Relaxed structures: ZrSnSe2Te2

Biaxial strain was applied to a sheet of ZrSnSe2Te2 in its plane. Positive strain is tensile. Only the atoms relaxed in the strained cells.

A sheet of ZrSnSe2Te2, relaxed in PBEsol (VASP):
6
Lattice="6.9548 0 0 0 3.8185 0 0 0 16.3967" pbc="T T F"
Te 1.518 1.909 6.482
Te 4.418 0 6.584
Sn 6.902 0 8.102
Zr 3.475 1.909 8.665
Se 5.837 1.909 9.778
Se 2.192 0 9.908

A sheet of ZrSnSe2Te2, relaxed in r2SCAN (GPAW):
6
Lattice="7.0346 0 0 0 3.8777 0 0 0 16.3967" pbc="T T F"
Te 1.418 1.939 6.52
Te 4.526 0 6.573
Sn 6.963 0 8.124
Zr 3.52 1.939 8.622
Se 5.913 1.939 9.782
Se 2.282 0 9.897

A sheet of ZrSnSe2Te2, relaxed in PBE (CP2K):
6
Lattice="7.0711 0 0 0 3.9129 0 0 0 16.3967" pbc="T T F"
Te 1.498 1.956 6.464
Te 4.514 0 6.553
Sn 7.009 0 8.131
Zr 3.53 1.956 8.636
Se 5.899 1.956 9.813
Se 2.298 0 9.921

A sheet of ZrSnSe2Te2, -3% biaxial strain in its plane, relaxed in PBEsol (VASP):
6
Lattice="6.7464 0 0 0 3.7041 0 0 0 16.3967" pbc="T T F"
Te 1.436 1.852 6.418
Te 4.327 0 6.526
Sn 6.707 0 8.149
Zr 3.359 1.852 8.616
Se 5.65 1.852 9.845
Se 2.134 0 9.964

A sheet of ZrSnSe2Te2, -3% biaxial strain in its plane, relaxed in PBE (CP2K):
6
Lattice="6.8606 0 0 0 3.7945 0 0 0 16.3967" pbc="T T F"
Te 1.427 1.897 6.403
Te 4.413 0 6.502
Sn 6.815 0 8.177
Zr 3.417 1.897 8.592
Se 5.713 1.897 9.877
Se 2.226 0 9.968

A sheet of ZrSnSe2Te2, -1.5% biaxial strain in its plane, relaxed in PBEsol (VASP):
6
Lattice="6.8507 0 0 0 3.7614 0 0 0 16.3967" pbc="T T F"
Te 1.478 1.881 6.451
Te 4.372 0 6.555
Sn 6.804 0 8.124
Zr 3.418 1.881 8.642
Se 5.745 1.881 9.812
Se 2.16 0 9.935

A sheet of ZrSnSe2Te2, -1.5% biaxial strain in its plane, relaxed in PBE (CP2K):
6
Lattice="6.9667 0 0 0 3.8532 0 0 0 16.3967" pbc="T T F"
Te 1.464 1.927 6.434
Te 4.464 0 6.528
Sn 6.914 0 8.153
Zr 3.475 1.927 8.615
Se 5.808 1.927 9.844
Se 2.258 0 9.944

A sheet of ZrSnSe2Te2, +1.5% biaxial strain in its plane, relaxed in PBEsol (VASP):
6
Lattice="7.0594 0 0 0 3.8759 0 0 0 16.3967" pbc="T T F"
Te 1.555 1.938 6.512
Te 4.468 0 6.611
Sn 7 0 8.084
Zr 3.53 1.938 8.684
Se 5.926 1.938 9.745
Se 2.23 0 9.883

A sheet of ZrSnSe2Te2, +1.5% biaxial strain in its plane, relaxed in PBE (CP2K):
6
Lattice="7.1789 0 0 0 3.9706 0 0 0 16.3967" pbc="T T F"
Te 1.529 1.985 6.497
Te 4.567 0 6.574
Sn 7.102 0 8.11
Zr 3.587 1.985 8.654
Se 5.992 1.985 9.782
Se 2.348 0 9.902

A sheet of ZrSnSe2Te2, +3% biaxial strain in its plane, relaxed in PBEsol (VASP):
6
Lattice="7.1637 0 0 0 3.9332 0 0 0 16.3967" pbc="T T F"
Te 1.589 1.967 6.542
Te 4.519 0 6.637
Sn 7.096 0 8.069
Zr 3.583 1.967 8.699
Se 6.011 1.967 9.712
Se 2.275 0 9.86

A sheet of ZrSnSe2Te2, +3% biaxial strain in its plane, relaxed in r2SCAN (GPAW):
6
Lattice="7.246 0 0 0 3.9937 0 0 0 16.3967" pbc="T T F"
Te 4.577 0 6.545
Te 1.412 1.997 6.659
Sn 6.986 0 7.983
Zr 3.633 1.997 8.668
Se 6.136 1.997 9.695
Se 2.617 0 9.969

A sheet of ZrSnSe2Te2, +3% biaxial strain in its plane, relaxed in PBE (CP2K):
6
Lattice="7.285 0 0 0 4.0292 0 0 0 16.3967" pbc="T T F"
Te 1.543 2.015 6.544
Te 4.618 0 6.584
Sn 7.161 0 8.074
Zr 3.642 2.015 8.671
Se 6.093 2.015 9.751
Se 2.441 0 9.896
